Relaxed structures: RuWO5

Biaxial strain was applied to RuWO5 in the (010) plane. Positive strain is tensile. Indices refer to the conventional cell of the ordered crystal (Amm2). The atoms and the rest of the lattice relaxed, so that the only stress is the imposed one.

RuWO5 (Amm2), +0.75% biaxial strain in the (010) plane, relaxed in r2SCAN (VASP):
{"group": "Amm2", "cell": {"a": 3.768, "b": 3.899, "c": 12.454}, "sites": [["O", "2a", 0, 0, 0.322], ["O", "2a", 0, 0, 0.6853], ["O", "2a", 0, 0, 0.9943], ["O", "2b", 0.5, 0, 0.152], ["O", "2b", 0.5, 0, 0.8438], ["Ru", "2a", 0, 0, 0.1517], ["W", "2a", 0, 0, 0.8508]]}

RuWO5 (Amm2), +0.75% biaxial strain in the (010) plane, relaxed in PBEsol (VASP):
{"group": "Amm2", "cell": {"a": 3.765, "b": 3.887, "c": 12.392}, "sites": [["O", "2a", 0, 0, 0.3213], ["O", "2a", 0, 0, 0.6848], ["O", "2a", 0, 0, 0.9955], ["O", "2b", 0.5, 0, 0.1521], ["O", "2b", 0.5, 0, 0.8444], ["Ru", "2a", 0, 0, 0.1514], ["W", "2a", 0, 0, 0.8505]]}

RuWO5 (Amm2), +1.5% biaxial strain in the (010) plane, relaxed in r2SCAN (VASP):
{"group": "Amm2", "cell": {"a": 3.796, "b": 3.886, "c": 12.547}, "sites": [["O", "2a", 0, 0, 0.3207], ["O", "2a", 0, 0, 0.6864], ["O", "2a", 0, 0, 0.994], ["O", "2b", 0.5, 0, 0.1513], ["O", "2b", 0.5, 0, 0.8449], ["Ru", "2a", 0, 0, 0.1514], ["W", "2a", 0, 0, 0.8513]]}

RuWO5 (Amm2), +1.5% biaxial strain in the (010) plane, relaxed in PBEsol (VASP):
{"group": "Amm2", "cell": {"a": 3.793, "b": 3.873, "c": 12.484}, "sites": [["O", "2a", 0, 0, 0.3198], ["O", "2a", 0, 0, 0.686], ["O", "2a", 0, 0, 0.9953], ["O", "2b", 0.5, 0, 0.1512], ["O", "2b", 0.5, 0, 0.8457], ["Ru", "2a", 0, 0, 0.1509], ["W", "2a", 0, 0, 0.8511]]}

RuWO5 (Amm2), +2.25% biaxial strain in the (010) plane, relaxed in r2SCAN (VASP):
{"group": "Amm2", "cell": {"a": 3.825, "b": 3.873, "c": 12.64}, "sites": [["O", "2a", 0, 0, 0.3195], ["O", "2a", 0, 0, 0.6874], ["O", "2a", 0, 0, 0.9937], ["O", "2b", 0.5, 0, 0.1507], ["O", "2b", 0.5, 0, 0.8459], ["Ru", "2a", 0, 0, 0.151], ["W", "2a", 0, 0, 0.8518]]}

RuWO5 (Amm2), +2.25% biaxial strain in the (010) plane, relaxed in PBEsol (VASP):
{"group": "Amm2", "cell": {"a": 3.821, "b": 3.858, "c": 12.576}, "sites": [["O", "2a", 0, 0, 0.3185], ["O", "2a", 0, 0, 0.6871], ["O", "2a", 0, 0, 0.995], ["O", "2b", 0.5, 0, 0.1505], ["O", "2b", 0.5, 0, 0.8467], ["Ru", "2a", 0, 0, 0.1505], ["W", "2a", 0, 0, 0.8517]]}

RuWO5 (Amm2), +2.25% biaxial strain in the (010) plane, other dimensions held, relaxed in r2SCAN (VASP):
{"group": "Amm2", "cell": {"a": 3.825, "b": 3.911, "c": 12.64}, "sites": [["O", "2a", 0, 0, 0.32], ["O", "2a", 0, 0, 0.6874], ["O", "2a", 0, 0, 0.9933], ["O", "2b", 0.5, 0, 0.1511], ["O", "2b", 0.5, 0, 0.8454], ["Ru", "2a", 0, 0, 0.1515], ["W", "2a", 0, 0, 0.8513]]}

RuWO5 (Amm2), +2.25% biaxial strain in the (010) plane, other dimensions held, relaxed in PBEsol (VASP):
{"group": "Amm2", "cell": {"a": 3.821, "b": 3.9, "c": 12.576}, "sites": [["O", "2a", 0, 0, 0.3191], ["O", "2a", 0, 0, 0.6871], ["O", "2a", 0, 0, 0.9947], ["O", "2b", 0.5, 0, 0.1509], ["O", "2b", 0.5, 0, 0.8462], ["Ru", "2a", 0, 0, 0.151], ["W", "2a", 0, 0, 0.8511]]}
